Relaxed structures: MoReSe4

Sheets with different numbers of (100) layers were taken from layered MoReSe4, stacked as in the bulk. Indices refer to the conventional cell of the ordered crystal (Cm). Each sheet stands free in vacuum, and its atoms and in-plane lattice relaxed.

A sheet of MoReSe4 (Cm), 3 layers, relaxed in PBE+D3(BJ):
18
Lattice="5.691 0 0 0 3.2241 0 0 0 29.3301" pbc="T T F"
Se 0.924 1.612 6.471
Se 3.788 0 6.674
Mo 0.133 0 8.26
Re 2.658 1.612 8.261
Se 3.787 0 9.86
Se 0.922 1.612 10.047
Se 5.642 0 12.898
Se 2.819 1.612 13.052
Re 1.717 0 14.652
Mo 4.832 1.612 14.668
Se 2.809 1.612 16.27
Se 5.653 0 16.431
Se 4.67 1.612 19.284
Se 1.855 0 19.467
Mo 3.885 0 21.071
Re 0.724 1.612 21.061
Se 1.849 0 22.656
Se 4.68 1.612 22.856
